Computed properties of Mo2ZrN3 (P63/mmc)

This crystal was built from Hf2ZrN3 (P-3m1; itself made from HfN by substitution) by replacing Hf by Mo, then rearranging the Zr and Mo atoms into a pattern of space group P63/mmc.

Method
Structure relaxed by PBE in the program VASP. Relaxed separately: the machine-learned potential PET-MAD-S 1.6.

Computing times, on virtual CPUs of a shared server
Method | k-points | One run
PBE (VASP) | 13×13×2 | 2.4 min on 4 CPUs
PET-MAD-S 1.6 | n/a | under 1 s on 1 CPU
One run is the wall time to compute the 12-atom cell from scratch, at fixed geometry with those k-points, plus any analysis of its bands, orbitals and charges, which differs between methods.

The density of states is a broadened average over interpolated bands, and can be 20% or more from the value at the Fermi level itself.

Structure
data_Mo2ZrN3
_symmetry_space_group_name_H-M 'P63/mmc'
_symmetry_Int_Tables_number 194
_cell_length_a 2.976
_cell_length_b 2.976
_cell_length_c 16.805
_cell_angle_alpha 90
_cell_angle_beta 90
_cell_angle_gamma 120
loop_
_atom_site_label
_atom_site_fract_x
_atom_site_fract_y
_atom_site_fract_z
N1 0 0 0.1566
N2 0 0 0
Zr1 0.6667 0.3333 0.25
Mo1 0.3333 0.6667 0.0829

Stability
At 0 K, PET-MAD-S 1.6 finds no imaginary vibration in a supercell of 48 atoms.

Properties
Property | PBE | PET-MAD-S 1.6
Formation energy (eV/atom) | −0.648 | −0.799
Volume per atom (Å³) | 10.74 | 10.61
Bulk modulus (GPa) | n/a | 257
Density of states within 0.4 eV of E_F (states/eV per atom) | 0.48 | n/a

It has no band gap in PBE, and the states at the Fermi level are mainly Mo d and Zr d.